Ag2SeBr6 (Fm-3m)

This crystal was derived from K2SeBr6 (Fm-3m) by replacing K by Ag.

Method
PBE: plane-wave DFT (GPAW), gave the structure
HSEsol: hybrid DFT (VASP), at the PBE geometry
PET-MAD-S 1.6: machine-learned potential, relaxed for itself
SCAN: meta-GGA DFT (VASP), at the PBE geometry

Computing times, on virtual CPUs of a shared server
Method | k-points | One run
PBE (GPAW) | 4×4×4 | 50 s on 2 CPUs
SCAN (VASP) | 4×4×4 | not given
HSEsol (VASP) | 3×3×3 | not given
PET-MAD-S 1.6 | n/a | under 1 s on 1 CPU
One run is the wall time to compute the 9-atom cell from scratch, at fixed geometry with those k-points, plus any analysis of its bands, orbitals and charges, which differs between methods.

A machine-learned potential finds that this structure, once disturbed, distorts and gains at least 244 meV per atom. The formation energy's elemental references include the Br2 molecule.

Structure
The crystal is cubic (Fm-3m). Its primitive cell in extended XYZ format, in Å:
9
Lattice="0 5.1096 5.1096 5.1096 0 5.1096 5.1096 5.1096 0" pbc="T T T"
Ag 7.664 7.664 7.664
Ag 2.555 2.555 2.555
Se 0 0 0
Br 5.11 5.11 2.569
Br 7.651 5.11 5.11
Br 2.569 5.11 5.11
Br 5.11 2.569 5.11
Br 5.11 7.651 5.11
Br 5.11 5.11 7.651

Se has 6 Br at 2.57 Å.

Properties
Property | Method and value
Band gap (eV) | PBE gives 0.94, HSEsol gives 2.10, SCAN gives 1.37
Formation energy (eV/atom) | PBE gives −0.073, PET-MAD-S 1.6 gives −0.162
Volume per atom (Å³) | PBE gives 29.64, PET-MAD-S 1.6 gives 28.57
Harmonic-mean electron mass (m_e) | PBE gives 0.279, SCAN gives 0.307
Harmonic-mean hole mass (m_e) | SCAN gives 1.06
Highest TO phonon at Γ (cm⁻¹) | PBE gives 219, PET-MAD-S 1.6 gives 236

In PBE the gap is nearly direct; the valence edge is mainly Br p; the conduction edge is mainly Ag s.

Stability
At 0 K, PBE finds it unstable, with imaginary vibration at the zone centre (down to 80i cm⁻¹).